Relaxed structures from a DFT study of Ti on As's site in As2Se3 (P21/c)

They can include metastable forms and reference structures, such as a clean host or a free molecule. Learned potentials proposed many of the starting structures, and made any amorphous part.

A periodic cell (As23Se36Ti, charge +1), relaxed in r2SCAN+rVV10 with forces of up to 0.14 eV/Å left:
60
Lattice="0 9.9959 0 0.1042 0 12.0943 12.9675 0 0.0064" pbc="T T T"
As 3.763 6.76 0.136
As 12.464 6.799 0.133
As 8.14 6.787 0.159
Se 4.428 8.807 1.18
Se 8.784 8.835 1.209
Se 0.13 8.854 1.182
Se 6.247 2.031 1.492
Se 10.589 2.038 1.453
Se 1.974 2.053 1.453
Se 10.933 5.94 1.82
Se 2.25 5.942 1.865
Se 6.606 5.932 1.863
As 5.987 8.039 2.862
As 10.373 8.047 2.855
As 1.675 8.062 2.865
As 0.509 3.019 3.159
As 9.22 3.018 3.169
As 4.868 3.064 3.226
Se 4.289 0.929 4.193
Se 12.69 0.975 4.23
Se 8.918 0.935 4.448
Se 0.267 7.023 4.568
Se 4.605 7.007 4.587
Se 8.934 7.098 4.586
Se 10.785 4.07 4.711
Se 2.039 3.792 4.858
Se 6.51 3.82 4.871
Ti 10.983 1.958 5.705
As 2.749 1.754 5.893
As 7.081 1.79 5.962
As 1.673 8.223 6.179
As 6.009 8.225 6.187
As 10.39 8.193 6.217
Se 11.02 6.122 7.243
Se 2.341 6.17 7.22
Se 6.678 6.188 7.248
Se 12.481 2.717 7.485
Se 8.597 2.895 7.527
Se 4.174 2.975 7.47
Se 0.165 9.035 7.91
Se 4.485 9.067 7.895
Se 8.866 9.055 7.927
As 8.243 6.945 8.927
As 12.589 6.918 8.926
As 3.891 6.955 8.905
As 2.8 1.959 9.214
As 7.05 1.907 9.293
As 11.214 1.844 9.365
Se 10.697 4.035 10.245
Se 2.213 4.067 10.224
Se 6.536 4.078 10.224
Se 2.484 7.988 10.615
Se 6.834 7.975 10.63
Se 11.162 7.974 10.604
Se 4.405 1.194 10.87
Se 12.967 1.194 10.909
Se 8.533 1.153 11.019
As 0.665 3.257 11.922
As 4.99 3.26 11.95
As 9.196 3.262 11.985

A periodic cell (As23Se36Ti, charge -1), relaxed in r2SCAN+rVV10 with forces of up to 0.14 eV/Å left:
60
Lattice="0 9.9959 0 0.1042 0 12.0943 12.9675 0 0.0064" pbc="T T T"
As 12.399 6.726 0.159
As 3.765 6.772 0.175
As 8.106 6.779 0.157
Se 0.113 8.787 1.167
Se 4.391 8.832 1.212
Se 8.748 8.836 1.186
Se 10.587 2.041 1.442
Se 6.244 2.044 1.488
Se 1.941 2.074 1.453
Se 2.248 5.911 1.894
Se 6.585 5.947 1.892
Se 10.876 5.924 1.895
As 1.626 8.023 2.89
As 5.991 8.067 2.871
As 10.335 8.08 2.856
As 9.152 3.154 3.048
As 0.419 2.918 3.208
As 4.898 3.077 3.241
Se 12.797 0.77 4.144
Se 4.297 0.947 4.204
Se 8.889 0.962 4.357
Se 0.202 7.012 4.605
Se 4.631 7.04 4.622
Se 8.95 7.228 4.628
Se 10.694 3.752 4.822
Se 1.973 3.742 4.878
Se 6.551 3.785 4.877
Ti 11.05 1.502 5.742
As 2.737 1.727 5.912
As 7.179 1.73 5.948
As 1.593 8.238 6.222
As 6.051 8.261 6.209
As 10.387 8.524 6.216
Se 2.347 6.18 7.21
Se 10.889 6.093 7.312
Se 6.745 6.218 7.253
Se 12.563 2.561 7.41
Se 8.615 2.916 7.534
Se 4.136 2.978 7.486
Se 4.507 9.073 7.925
Se 8.852 9.162 7.906
Se 0.104 8.975 7.973
As 12.461 6.76 8.914
As 8.344 6.936 8.921
As 3.894 6.952 8.903
As 2.763 1.98 9.248
As 11.274 1.831 9.307
As 7.077 2.01 9.272
Se 10.765 4.057 10.114
Se 2.165 4.098 10.222
Se 6.498 4.155 10.237
Se 11.116 7.905 10.643
Se 2.48 7.961 10.626
Se 6.84 7.96 10.616
Se 4.358 1.205 10.901
Se 12.988 1.156 10.907
Se 8.534 1.221 10.997
As 0.628 3.235 11.914
As 4.98 3.269 11.954
As 9.314 3.298 11.972

A periodic cell (As23Se36Ti, charge -1, net moment 2 μB), relaxed in r2SCAN+rVV10 with forces of up to 0.10 eV/Å left:
60
Lattice="0 9.9959 0 0.1042 0 12.0943 12.9675 0 0.0064" pbc="T T T"
As 12.419 6.752 0.15
As 3.765 6.771 0.169
As 8.132 6.783 0.17
Se 0.115 8.818 1.162
Se 4.431 8.83 1.191
Se 8.763 8.846 1.195
Se 10.608 2.055 1.434
Se 6.234 2.032 1.472
Se 1.967 2.08 1.456
Se 2.24 5.932 1.879
Se 6.609 5.927 1.884
Se 10.911 5.94 1.886
As 1.639 8.062 2.873
As 6.005 8.051 2.859
As 10.371 8.095 2.85
As 9.198 3.104 3.136
As 0.459 2.962 3.197
As 4.867 3.051 3.22
Se 12.777 0.811 4.161
Se 4.275 0.929 4.196
Se 8.844 0.938 4.343
Se 0.228 7.031 4.587
Se 4.62 7.027 4.593
Se 8.975 7.198 4.613
Se 10.66 3.844 4.837
Se 2.012 3.77 4.857
Se 6.503 3.786 4.866
Ti 11.065 1.546 5.785
As 2.725 1.748 5.906
As 7.141 1.751 5.938
As 1.626 8.268 6.189
As 6.025 8.254 6.188
As 10.411 8.4 6.221
Se 2.322 6.2 7.212
Se 6.717 6.211 7.232
Se 11.003 6.162 7.253
Se 12.636 2.681 7.452
Se 8.589 2.928 7.519
Se 4.139 2.978 7.487
Se 0.145 9.036 7.942
Se 4.499 9.074 7.903
Se 8.862 9.126 7.924
As 12.533 6.854 8.929
As 3.881 6.957 8.895
As 8.281 6.967 8.914
As 2.744 2.005 9.238
As 11.342 1.882 9.287
As 7.071 1.977 9.254
Se 2.193 4.133 10.219
Se 6.495 4.118 10.218
Se 10.772 4.063 10.181
Se 11.133 7.948 10.632
Se 2.492 7.98 10.628
Se 6.836 7.959 10.63
Se 4.337 1.198 10.887
Se 13.015 1.193 10.924
Se 8.553 1.202 10.97
As 0.673 3.263 11.932
As 4.968 3.254 11.939
As 9.29 3.272 11.963

A periodic cell (As23Se36Ti, charge -3), relaxed in r2SCAN+rVV10 with forces of up to 0.18 eV/Å left:
60
Lattice="0 9.9959 0 0.1042 0 12.0943 12.9675 0 0.0064" pbc="T T T"
As 3.752 6.779 0.146
As 8.06 6.801 0.09
As 12.401 6.767 0.133
Se 0.144 8.817 1.165
Se 4.412 8.813 1.216
Se 8.678 8.842 1.178
Se 6.258 2.034 1.475
Se 10.599 2.039 1.465
Se 1.953 2.074 1.499
Se 6.554 5.848 1.845
Se 2.218 5.883 1.86
Se 10.887 5.949 1.859
As 10.329 8.114 2.802
As 1.625 7.995 2.888
As 5.992 7.957 2.863
As 9.145 3.135 3.1
As 0.489 3.001 3.234
As 4.905 3.109 3.208
Se 12.67 0.798 4.255
Se 4.367 0.92 4.27
Se 8.764 0.964 4.296
Se 0.181 7.02 4.601
Se 4.6 7.015 4.623
Se 9.017 7.323 4.617
Se 2.063 3.759 4.848
Se 6.518 3.852 4.822
Se 10.602 3.78 4.87
Ti 10.95 1.466 5.808
As 2.81 1.7 5.934
As 7.127 1.756 5.939
As 1.583 8.283 6.199
As 6.024 8.315 6.163
As 10.546 8.644 6.168
Se 2.295 6.188 7.234
Se 6.766 6.26 7.255
Se 12.57 2.548 7.403
Se 10.938 6.005 7.38
Se 4.204 3.024 7.474
Se 8.611 2.98 7.472
Se 4.474 9.109 7.828
Se 8.942 9.297 7.761
Se 0.088 9 7.929
As 12.473 6.737 8.917
As 3.869 6.926 8.879
As 8.362 6.979 8.876
As 7.107 2.027 9.221
As 2.795 2.107 9.236
As 11.299 1.907 9.319
Se 10.744 4.108 10.188
Se 2.249 4.226 10.23
Se 6.551 4.171 10.232
Se 2.492 7.986 10.608
Se 6.822 7.986 10.561
Se 11.122 7.954 10.634
Se 4.354 1.241 10.882
Se 8.549 1.201 10.94
Se 13.03 1.236 10.904
As 0.706 3.279 11.966
As 5.022 3.283 11.952
As 9.308 3.255 11.98

A periodic cell (As23Se36Ti, charge -2, net moment 1 μB), relaxed in r2SCAN+rVV10 with forces of up to 0.11 eV/Å left:
60
Lattice="0 9.9959 0 0.1042 0 12.0943 12.9675 0 0.0064" pbc="T T T"
As 8.133 6.798 0.127
As 3.787 6.788 0.16
As 12.4 6.753 0.154
Se 0.154 8.812 1.15
Se 4.429 8.832 1.211
Se 8.717 8.862 1.17
Se 6.221 2.036 1.47
Se 10.605 2.046 1.46
Se 1.946 2.112 1.452
Se 2.262 5.943 1.88
Se 6.6 5.936 1.859
Se 10.897 5.984 1.911
As 10.351 8.16 2.837
As 6.035 8.044 2.867
As 1.632 8.054 2.898
As 9.18 3.165 3.106
As 0.444 2.994 3.201
As 4.849 3.061 3.207
Se 12.762 0.849 4.151
Se 4.254 0.933 4.177
Se 8.815 1 4.273
Se 4.65 7.035 4.615
Se 0.179 7.073 4.603
Se 9.02 7.397 4.649
Se 2.017 3.799 4.847
Se 6.465 3.803 4.864
Se 10.616 3.849 4.856
Ti 11.028 1.507 5.763
As 2.708 1.761 5.887
As 7.134 1.756 5.906
As 1.582 8.286 6.223
As 6.077 8.255 6.201
As 10.52 8.724 6.235
Se 2.33 6.207 7.206
Se 6.797 6.213 7.218
Se 12.624 2.578 7.408
Se 10.915 5.975 7.401
Se 8.581 2.924 7.486
Se 4.133 2.973 7.476
Se 4.527 9.084 7.905
Se 8.918 9.196 7.919
Se 0.094 8.999 7.958
As 12.457 6.729 8.913
As 8.433 6.944 8.856
As 3.901 6.959 8.875
As 2.732 1.99 9.222
As 7.078 1.974 9.238
As 11.312 1.882 9.261
Se 2.172 4.115 10.205
Se 6.494 4.112 10.215
Se 10.73 4.074 10.159
Se 6.862 7.937 10.577
Se 11.129 7.937 10.645
Se 2.504 7.974 10.607
Se 4.323 1.204 10.882
Se 12.995 1.205 10.905
Se 8.537 1.192 10.962
As 0.64 3.272 11.923
As 4.966 3.261 11.93
As 9.312 3.251 11.971

A periodic cell (As23Se36Ti, net moment 1 μB), relaxed in r2SCAN+rVV10 with forces of up to 0.21 eV/Å left:
60
Lattice="0 9.9959 0 0.1042 0 12.0943 12.9675 0 0.0064" pbc="T T T"
As 12.443 6.791 0.13
As 3.761 6.771 0.154
As 8.135 6.79 0.17
Se 4.432 8.829 1.177
Se 0.107 8.852 1.174
Se 8.771 8.854 1.192
Se 10.595 2.042 1.427
Se 6.226 2.041 1.486
Se 1.998 2.051 1.461
Se 10.919 5.958 1.825
Se 2.246 5.946 1.871
Se 6.608 5.928 1.875
As 10.361 8.084 2.846
As 5.991 8.048 2.853
As 1.653 8.075 2.857
As 0.489 2.967 3.191
As 9.199 3.014 3.165
As 4.845 3.052 3.232
Se 4.256 0.917 4.185
Se 12.656 0.927 4.171
Se 8.935 0.925 4.423
Se 0.261 7.02 4.564
Se 4.612 7.011 4.581
Se 8.91 7.156 4.577
Se 10.678 4.119 4.685
Se 2.027 3.777 4.869
Se 6.504 3.764 4.873
Ti 10.976 1.996 5.757
As 2.709 1.74 5.895
As 7.101 1.729 5.952
As 1.648 8.239 6.175
As 6.018 8.225 6.183
As 10.383 8.219 6.211
Se 11.006 6.137 7.233
Se 2.333 6.184 7.214
Se 6.675 6.179 7.24
Se 12.618 2.747 7.501
Se 8.614 2.857 7.49
Se 4.136 2.955 7.48
Se 0.145 9.042 7.912
Se 8.857 9.041 7.937
Se 4.494 9.064 7.894
As 8.237 6.93 8.928
As 12.57 6.914 8.918
As 3.883 6.959 8.903
As 2.764 1.971 9.233
As 7.038 1.928 9.291
As 11.312 1.901 9.328
Se 2.212 4.093 10.229
Se 6.512 4.093 10.213
Se 10.74 4.068 10.246
Se 2.488 7.993 10.621
Se 6.827 7.964 10.632
Se 11.151 7.98 10.602
Se 4.399 1.198 10.868
Se 12.997 1.191 10.934
Se 8.54 1.175 10.989
As 0.691 3.252 11.945
As 4.964 3.261 11.949
As 9.232 3.266 11.967

A periodic cell (As23Se36Ti, charge +1), relaxed in r2SCAN+rVV10:
60
Lattice="0 9.9959 0 0.1042 0 12.0943 12.9675 0 0.0064" pbc="T T T"
As 3.771 6.767 0.137
As 8.135 6.771 0.146
As 12.477 6.806 0.149
Se 4.437 8.808 1.192
Se 8.79 8.822 1.179
Se 0.122 8.87 1.169
Se 1.885 2.042 1.451
Se 6.276 1.994 1.472
Se 10.6 2.037 1.52
Se 6.607 5.916 1.847
Se 2.228 5.95 1.844
Se 10.958 5.939 1.862
As 6.004 8.019 2.857
As 10.365 8.049 2.856
As 1.672 8.069 2.857
As 4.885 3.034 3.221
As 0.538 3.059 3.217
As 9.097 3.072 3.178
Se 8.492 0.9 4.088
Se 4.329 0.911 4.245
Se 12.91 0.923 4.18
Se 0.277 7.015 4.567
Se 4.614 6.997 4.582
Se 8.969 7.002 4.573
Se 2.174 3.808 4.841
Se 6.458 3.82 4.892
Se 10.629 3.765 4.905
As 11.217 1.615 5.785
As 7.093 1.716 5.871
As 2.768 1.764 5.925
As 1.681 8.216 6.184
As 6.021 8.213 6.179
As 10.405 8.17 6.176
Se 2.347 6.168 7.233
Se 11.024 6.138 7.266
Se 6.715 6.188 7.251
Se 12.532 2.676 7.537
Se 8.578 2.954 7.531
Se 4.165 2.955 7.568
Se 0.177 9.063 7.906
Se 4.513 9.065 7.893
Se 8.858 9.089 7.856
As 3.901 6.96 8.907
As 8.265 7 8.92
As 12.591 6.957 8.932
As 7.108 1.95 9.2
As 2.749 1.938 9.268
Ti 10.989 2.234 9.378
Se 2.097 4.035 10.266
Se 6.588 4.031 10.255
Se 10.748 4.339 10.426
Se 2.501 8.001 10.614
Se 6.84 7.992 10.635
Se 11.174 7.998 10.625
Se 8.998 1.156 10.657
Se 12.685 1.269 10.833
Se 4.34 1.173 10.924
As 0.554 3.239 11.97
As 4.999 3.229 11.955
As 9.283 3.165 12.016

A periodic cell (As23Se36Ti, charge -1), relaxed in r2SCAN+rVV10:
60
Lattice="0 9.9959 0 0.1042 0 12.0943 12.9675 0 0.0064" pbc="T T T"
As 3.751 6.754 0.149
As 8.112 6.773 0.137
As 12.425 6.821 0.16
Se 8.704 8.867 1.145
Se 4.417 8.815 1.177
Se 0.124 8.886 1.172
Se 6.278 1.946 1.462
Se 2.02 2.028 1.499
Se 10.676 1.86 1.595
Se 6.596 5.924 1.855
Se 2.212 5.959 1.874
Se 10.904 6.007 1.879
As 10.286 8.145 2.837
As 5.974 8.035 2.858
As 1.638 8.091 2.875
As 9.163 2.932 3.147
As 0.593 3.015 3.179
As 4.83 2.968 3.172
Se 8.518 0.824 4.136
Se 12.996 0.886 4.221
Se 4.252 0.869 4.25
Se 4.573 7.007 4.577
Se 8.934 7.033 4.554
Se 0.219 7.061 4.577
Se 2.185 3.841 4.828
Se 6.408 3.781 4.819
Se 10.669 3.728 4.867
As 11.324 1.644 5.858
As 7.008 1.708 5.869
As 2.712 1.806 5.932
As 5.974 8.214 6.193
As 10.344 8.201 6.179
As 1.616 8.263 6.207
Se 6.667 6.157 7.228
Se 10.959 6.148 7.251
Se 2.251 6.183 7.255
Se 8.493 2.846 7.461
Se 12.677 2.808 7.472
Se 4.13 3.045 7.501
Se 0.11 9.092 7.917
Se 4.486 9.07 7.899
Se 8.787 9.078 7.867
As 3.843 6.914 8.9
As 12.51 6.949 8.938
As 8.211 6.964 8.905
As 7.035 1.798 9.052
As 2.707 2.127 9.242
Ti 11.258 2.4 9.466
Se 6.653 3.885 10.2
Se 2.272 4.245 10.286
Se 9.322 1.206 10.431
Se 10.916 4.5 10.453
Se 2.48 7.982 10.623
Se 6.789 7.96 10.619
Se 11.157 8.063 10.646
Se 4.258 1.195 10.872
Se 12.896 1.314 10.892
As 5.066 3.196 11.905
As 9.505 3.024 11.958
As 0.734 3.265 11.996

A periodic cell (As23Se36Ti, charge -1, atomic moments summing to 1.3 μB), relaxed in r2SCAN+rVV10:
60
Lattice="0 9.9959 0 0.1042 0 12.0943 12.9675 0 0.0064" pbc="T T T"
As 8.092 6.768 0.147
As 3.72 6.758 0.153
As 12.378 6.802 0.154
Se 4.388 8.803 1.202
Se 8.704 8.841 1.171
Se 0.091 8.859 1.178
Se 6.292 1.938 1.466
Se 1.983 2.026 1.506
Se 10.702 1.953 1.558
Se 2.19 5.915 1.861
Se 6.569 5.9 1.851
Se 10.869 5.944 1.882
As 1.601 8.037 2.869
As 5.966 8.013 2.859
As 10.278 8.07 2.858
As 0.594 3.021 3.229
As 4.861 2.974 3.181
As 9.197 2.995 3.162
Se 8.579 0.849 4.198
Se 4.281 0.874 4.23
Se 12.977 0.888 4.243
Se 0.198 7.016 4.586
Se 4.569 6.99 4.582
Se 8.898 7.018 4.571
Se 2.227 3.842 4.828
Se 6.439 3.79 4.828
Se 10.703 3.788 4.851
As 7.065 1.718 5.86
As 11.364 1.701 5.914
As 2.753 1.79 5.929
As 5.979 8.201 6.186
As 10.322 8.23 6.167
As 1.581 8.265 6.195
Se 6.656 6.157 7.244
Se 10.898 6.148 7.301
Se 2.226 6.195 7.259
Se 12.74 2.872 7.481
Se 4.19 2.979 7.54
Se 8.482 2.988 7.456
Se 8.761 9.079 7.834
Se 4.461 9.054 7.891
Se 13.025 9.094 7.88
As 3.821 6.941 8.899
As 8.222 6.955 8.91
As 12.454 6.925 8.951
As 7.161 1.936 9.173
As 2.748 1.994 9.249
Ti 11.236 2.289 9.398
Se 6.665 3.989 10.291
Se 2.22 4.11 10.275
Se 10.822 4.45 10.422
Se 9.209 1.177 10.513
Se 2.449 7.987 10.624
Se 6.79 7.96 10.623
Se 11.103 8.045 10.651
Se 4.334 1.162 10.887
Se 12.903 1.245 10.866
As 9.462 3.107 11.981
As 0.682 3.219 11.967
As 5.04 3.181 11.952

A periodic cell (As23Se36Ti, charge -3), relaxed in r2SCAN+rVV10:
60
Lattice="0 9.9959 0 0.1042 0 12.0943 12.9675 0 0.0064" pbc="T T T"
As 7.963 6.773 0.126
As 3.671 6.632 0.187
As 12.367 6.67 0.196
Se 0.086 8.757 1.129
Se 1.819 1.863 1.172
Se 4.3 8.715 1.226
Se 8.642 8.838 1.178
Se 6.332 1.987 1.431
Se 10.581 2.102 1.453
Se 2.125 5.789 1.801
Se 6.49 5.823 1.948
Se 10.812 5.98 1.961
As 5.895 7.949 2.884
As 1.618 8.074 2.874
As 10.269 8.179 2.853
As 0.548 2.504 3.144
As 4.935 2.943 3.215
As 9.2 3.169 3.213
Se 0.444 0.381 4.158
Se 8.694 1.014 4.23
Se 4.528 0.795 4.328
Se 0.262 6.924 4.575
Se 4.526 6.984 4.647
Se 2.2 3.582 4.668
Se 8.955 7.436 4.752
Se 6.466 3.825 4.864
Se 10.642 4.008 4.898
As 2.756 1.595 5.843
As 7.197 1.764 5.943
As 11.371 1.969 6.101
As 1.71 8.068 6.183
As 5.913 8.24 6.233
As 10.675 8.566 6.236
Se 2.367 6.007 7.226
Se 10.857 6.377 7.246
Se 6.617 6.198 7.362
Se 4.129 2.89 7.495
Se 12.82 3.009 7.603
Se 8.527 3.225 7.572
Se 0.276 8.955 7.942
Se 4.394 9.001 7.955
Se 9.606 9.768 8.063
Ti 10.789 2.041 8.704
As 3.87 6.838 8.942
As 8.141 6.937 8.985
As 12.467 6.871 8.959
As 2.758 1.868 9.222
As 7.047 2.205 9.251
Se 2.094 3.938 10.221
Se 10.763 4.167 10.179
Se 6.474 4.247 10.365
Se 12.504 1.104 10.579
Se 2.415 7.861 10.624
Se 8.815 1.353 10.728
Se 11.105 7.913 10.674
Se 6.707 7.98 10.658
Se 4.418 1.133 10.849
As 0.36 3.019 11.724
As 9.335 3.402 11.936
As 4.934 3.167 12.009

A periodic cell (As23Se36Ti, charge -3, atomic moments summing to 1.5 μB), relaxed in r2SCAN+rVV10:
60
Lattice="0 9.9959 0 0.1042 0 12.0943 12.9675 0 0.0064" pbc="T T T"
As 3.75 6.711 0.165
As 12.313 6.689 0.164
As 8.014 6.754 0.158
Se 0.092 8.749 1.148
Se 4.353 8.767 1.237
Se 8.658 8.826 1.198
Se 1.907 1.893 1.276
Se 6.379 1.998 1.446
Se 10.621 2.03 1.452
Se 2.22 5.852 1.851
Se 6.495 5.856 1.944
Se 10.816 5.963 1.96
As 1.622 7.989 2.859
As 5.938 7.983 2.907
As 10.25 8.128 2.897
As 0.602 2.864 3.066
As 4.99 2.957 3.216
As 9.236 3.101 3.156
Se 0.073 0.783 4.097
Se 8.681 0.966 4.192
Se 4.497 0.821 4.323
Se 0.239 6.936 4.579
Se 2.236 3.685 4.708
Se 4.563 7.014 4.666
Se 8.91 7.302 4.737
Se 10.814 3.853 4.792
Se 6.537 3.811 4.873
As 2.78 1.678 5.863
As 11.467 1.776 5.899
As 7.271 1.758 5.964
As 1.651 8.119 6.203
As 5.935 8.303 6.241
As 10.544 8.494 6.26
Se 2.317 6.051 7.231
Se 10.895 6.262 7.228
Se 6.605 6.214 7.341
Se 12.811 2.8 7.505
Se 4.13 2.896 7.503
Se 8.677 3.179 7.529
Se 9.353 9.662 7.928
Se 0.204 8.973 7.971
Se 4.395 9.019 7.955
Ti 10.852 1.811 8.921
As 3.856 6.848 8.924
As 12.443 6.838 8.949
As 8.163 6.766 8.998
As 7.147 2.27 9.221
As 2.757 1.893 9.257
Se 2.09 3.973 10.227
Se 10.844 4.127 10.209
Se 6.593 4.322 10.331
Se 2.437 7.888 10.637
Se 6.774 7.929 10.644
Se 12.604 1.046 10.721
Se 11.053 7.918 10.651
Se 4.441 1.163 10.85
Se 8.807 1.345 10.769
As 0.43 3.015 11.788
As 9.418 3.397 11.945
As 5.027 3.189 11.996

A periodic cell (As23Se36Ti, charge -2, atomic moments summing to 0.8 μB), relaxed in r2SCAN+rVV10:
60
Lattice="0 9.9959 0 0.1042 0 12.0943 12.9675 0 0.0064" pbc="T T T"
As 3.73 6.768 0.109
As 8.129 6.786 0.09
As 12.338 6.813 0.107
Se 4.408 8.8 1.176
Se 0.069 8.866 1.182
Se 8.687 8.856 1.151
Se 6.274 1.939 1.492
Se 2.004 1.997 1.555
Se 10.735 1.751 1.671
Se 2.2 5.917 1.809
Se 6.59 5.893 1.787
Se 10.802 5.98 1.82
As 1.582 8.023 2.843
As 5.995 7.99 2.826
As 10.259 8.092 2.845
As 9.228 2.858 3.173
As 0.58 2.986 3.245
As 4.834 2.96 3.186
Se 8.507 0.795 4.259
Se 0.057 0.889 4.324
Se 4.245 0.882 4.273
Se 0.182 6.989 4.539
Se 8.879 7.017 4.538
Se 4.589 6.982 4.556
Se 6.425 3.793 4.813
Se 2.188 3.878 4.843
Se 10.694 3.709 4.881
As 7.004 1.745 5.901
As 11.415 1.69 6.033
As 2.721 1.847 5.961
As 10.348 8.263 6.129
As 5.99 8.2 6.163
As 1.516 8.297 6.167
Se 2.179 6.209 7.236
Se 6.673 6.16 7.219
Se 10.829 6.167 7.206
Se 4.178 3.044 7.546
Se 8.448 2.981 7.468
Se 12.649 3.012 7.566
Se 12.939 9.207 7.705
Se 8.79 9.115 7.817
Se 4.458 9.059 7.852
As 3.786 6.949 8.846
As 12.366 6.792 8.937
As 8.244 7.006 8.871
As 7.116 1.951 9.177
As 2.728 2.053 9.25
Ti 11.285 2.426 9.65
Se 6.636 4 10.324
Se 2.27 4.143 10.344
Se 11.265 4.787 10.269
Se 9.209 1.214 10.465
Se 2.438 7.99 10.595
Se 6.803 7.991 10.581
Se 11.114 8.112 10.606
Se 4.316 1.174 10.88
Se 13.05 1.198 10.869
As 9.834 3.014 11.927
As 0.694 3.185 11.993
As 5.028 3.182 11.967

A periodic cell (As23Se36Ti, atomic moments summing to 0.8 μB), relaxed in r2SCAN+rVV10:
60
Lattice="0 9.9959 0 0.1042 0 12.0943 12.9675 0 0.0064" pbc="T T T"
As 3.749 6.756 0.145
As 8.103 6.771 0.145
As 12.433 6.806 0.157
Se 4.416 8.805 1.181
Se 8.729 8.845 1.153
Se 0.119 8.875 1.161
Se 6.276 1.944 1.455
Se 1.981 2.038 1.484
Se 10.67 1.97 1.532
Se 6.582 5.908 1.85
Se 2.219 5.943 1.863
Se 10.905 5.972 1.871
As 10.312 8.095 2.836
As 5.977 8.018 2.853
As 1.643 8.072 2.856
As 0.611 3.049 3.209
As 4.855 2.991 3.175
As 9.158 2.994 3.157
Se 8.53 0.871 4.138
Se 4.286 0.889 4.225
Se 12.97 0.922 4.186
Se 0.243 7.041 4.574
Se 4.573 6.992 4.566
Se 8.933 7.021 4.554
Se 2.238 3.849 4.825
Se 6.427 3.806 4.829
Se 10.671 3.769 4.864
As 7.052 1.732 5.85
As 11.354 1.696 5.862
As 2.763 1.797 5.923
As 1.649 8.245 6.187
As 5.976 8.195 6.179
As 10.342 8.198 6.169
Se 2.284 6.186 7.237
Se 6.655 6.156 7.233
Se 10.985 6.163 7.25
Se 12.715 2.852 7.469
Se 4.196 2.976 7.542
Se 8.498 2.971 7.453
Se 8.77 9.059 7.841
Se 0.144 9.085 7.917
Se 4.485 9.06 7.901
As 3.86 6.95 8.902
As 8.211 6.963 8.905
As 12.542 6.974 8.931
As 7.166 1.916 9.166
As 2.741 2.005 9.25
Ti 11.185 2.316 9.376
Se 6.664 3.974 10.272
Se 2.213 4.122 10.273
Se 9.192 1.137 10.51
Se 10.707 4.406 10.507
Se 2.478 7.994 10.622
Se 6.797 7.967 10.622
Se 11.151 8.03 10.634
Se 4.318 1.174 10.893
Se 12.841 1.288 10.865
As 5.033 3.197 11.939
As 9.351 3.067 11.986
As 0.678 3.243 11.963

A periodic cell (As23Se36Ti, charge -3), relaxed in r2SCAN+rVV10:
60
Lattice="0 9.9959 0 0.1042 0 12.0943 12.9675 0 0.0064" pbc="T T T"
As 3.671 6.766 0.138
As 8.061 6.795 0.089
As 12.313 6.908 0.123
Se 4.366 8.776 1.234
Se 0.011 8.946 1.227
Se 8.6 8.858 1.199
Se 6.365 2.02 1.436
Se 2.035 2 1.453
Se 10.698 1.893 1.582
Se 6.517 5.793 1.75
Se 2.083 5.94 1.804
Se 10.781 5.991 1.81
As 5.913 7.858 2.868
As 1.535 8.038 2.871
As 10.188 8.079 2.851
As 4.945 3.212 3.041
As 9.163 2.936 3.171
As 0.707 2.973 3.227
Se 8.468 0.784 4.185
Se 0.107 0.903 4.302
Se 4.501 6.866 4.58
Se 0.15 6.996 4.57
Se 8.847 6.985 4.571
Se 4.78 0.64 4.667
Se 6.467 3.813 4.712
Se 2.406 3.707 4.807
Se 10.747 3.722 4.812
As 6.766 1.543 5.746
As 2.933 1.701 5.989
As 11.426 1.719 5.977
As 5.921 8.115 6.165
As 1.566 8.249 6.184
As 10.213 8.296 6.16
Se 10.836 6.226 7.217
Se 6.555 6.003 7.317
Se 2.144 6.138 7.26
Se 4.215 2.981 7.597
Se 12.624 2.987 7.6
Se 0.084 9.232 7.728
Se 9.058 3.065 7.813
Se 8.57 9.057 7.768
Se 4.403 8.964 7.86
As 3.76 6.856 8.89
As 8.113 6.893 8.892
As 12.399 6.888 8.925
As 7.348 2.056 9.126
As 2.802 1.964 9.318
Ti 10.911 2.611 9.567
Se 6.703 4.096 10.223
Se 2.223 4.06 10.328
Se 11.395 4.846 10.315
Se 6.713 7.947 10.599
Se 2.409 7.979 10.605
Se 11.093 8.161 10.589
Se 9.032 1.07 10.656
Se 12.743 1.286 10.783
Se 4.468 1.179 10.879
As 9.648 3.051 11.904
As 0.591 3.174 11.949
As 5.147 3.227 11.952

A periodic cell (As23Se36Ti, charge +1), relaxed in HSE06:
60
Lattice="0 9.9959 0 0.1042 0 12.0943 12.9675 0 0.0064" pbc="T T T"
As 3.772 6.771 0.145
As 8.132 6.78 0.152
As 12.472 6.809 0.153
Se 4.433 8.802 1.192
Se 8.78 8.816 1.185
Se 0.119 8.858 1.172
Se 6.253 2.03 1.481
Se 1.875 2.079 1.466
Se 10.59 2.061 1.526
Se 6.6 5.948 1.836
Se 2.228 5.976 1.837
Se 10.948 5.968 1.849
As 1.668 8.075 2.849
As 10.356 8.059 2.847
As 5.998 8.033 2.85
As 4.888 3.041 3.235
As 0.537 3.068 3.23
As 9.106 3.077 3.182
Se 8.503 0.931 4.094
Se 12.91 0.947 4.184
Se 4.337 0.937 4.253
Se 0.296 7.04 4.564
Se 4.633 7.017 4.577
Se 8.986 7.026 4.568
Se 2.168 3.803 4.842
Se 6.462 3.812 4.891
Se 10.632 3.757 4.899
As 11.219 1.624 5.775
As 7.099 1.726 5.864
As 2.765 1.767 5.91
As 1.686 8.21 6.188
As 6.018 8.206 6.187
As 10.4 8.169 6.182
Se 2.342 6.173 7.233
Se 11.019 6.146 7.263
Se 6.707 6.192 7.254
Se 12.489 2.661 7.55
Se 8.561 2.922 7.531
Se 4.138 2.919 7.567
Se 8.852 9.059 7.848
Se 0.178 9.036 7.898
Se 4.506 9.036 7.887
As 3.896 6.948 8.896
As 12.585 6.947 8.917
As 8.261 6.987 8.91
As 7.129 1.925 9.209
As 2.743 1.927 9.279
Ti 11 2.244 9.409
Se 2.108 4.011 10.276
Se 6.606 3.987 10.264
Se 10.757 4.328 10.437
Se 2.518 7.97 10.611
Se 6.859 7.969 10.626
Se 11.188 7.974 10.616
Se 9.016 1.159 10.654
Se 12.676 1.288 10.841
Se 4.341 1.18 10.918
As 5 3.22 11.943
As 0.562 3.233 11.964
As 9.3 3.157 12.003
